Hf3VSi4 (Pmmm)

This crystal was built from Ti3VSi4 (Pmm2; itself made from TiSi by substitution) by replacing Ti by Hf.

Method
The geometry is from r2SCAN (our DFT code, 500 eV cutoff) under symmetry constraints. Values from the hybrid HSE06 (our DFT code), PBEsol (our DFT code) and the machine-learned potential PET-OMat-S follow a separate relaxation.

Computing times, on virtual CPUs of a shared AMD EPYC server
Method | k-points | One run
r2SCAN (our DFT code) | 11×5×9 | 77 s on 1 CPU
r2SCAN (VASP) | 11×5×9 | not given
PBEsol (our DFT code) | 11×5×9 | 59 s on 1 CPU
MN15-L (VASP) | 11×5×9 | not given
HSE06 (our DFT code) | 9×4×7 | 86 s on 6 CPUs
PET-OMat-S | n/a | under 1 s on 1 CPU
PBEsol+DMFT (w2dynamics) | 10×8×4 | not given
One run is the wall time to compute the 8-atom cell from scratch, at fixed geometry with those k-points, plus any analysis of its bands, orbitals and charges, which differs between methods. DMFT's k-points and times are for primitive cells, which can have fewer atoms, and one run covers its bands and all the iterations of its loop.

A machine-learned potential finds that this structure, once disturbed, distorts and gains at least 301 meV per atom. HSE06 tends to make a metal's bands too wide and its moments too large, so a GGA is often nearer to measurement. The density of states is a broadened average over interpolated bands, and can be 20% or more from the value at the Fermi level itself.

Properties
Property | Method and value
Formation energy (eV/atom) | r2SCAN gives −0.358, HSE06 gives −0.392, PBEsol gives −0.441, PET-OMat-S gives −0.366
Volume per atom (Å³) | r2SCAN gives 16.33, HSE06 gives 16.47, PBEsol gives 15.95, PET-OMat-S gives 16.62
Density of states at E_F (states/eV per atom) | r2SCAN gives 0.49, HSE06 gives 0.36, PBEsol gives 0.56
Highest phonon at Γ (cm⁻¹) | PBEsol gives 363, PET-OMat-S gives 367

It has no band gap in r2SCAN, and the states at the Fermi level are mainly Hf d and V d. It has none in HSE06 either. Dynamical mean-field theory (PBEsol+DMFT in w2dynamics; U = 4.9 eV and J = 0.64 eV on V d) describes the paramagnet at 600 K. Such results depend on U and J. The paramagnet is a Fermi liquid. It has a mass enhancement of 1.1 and no large unscreened d moment.

Stability
At 0 K, PBEsol finds it unstable against strain.

Structure
data_Hf3VSi4
_symmetry_space_group_name_H-M 'Pmmm'
_symmetry_Int_Tables_number 47
_cell_length_a 3.735
_cell_length_b 4.626
_cell_length_c 7.558
_cell_angle_alpha 90
_cell_angle_beta 90
_cell_angle_gamma 90
loop_
_atom_site_label
_atom_site_fract_x
_atom_site_fract_y
_atom_site_fract_z
Si1 0 0 0.2537
Si2 0.5 0.5 0.2638
Hf1 0.5 0 0.5
Hf2 0.5 0 0
Hf3 0 0.5 0
V1 0 0.5 0.5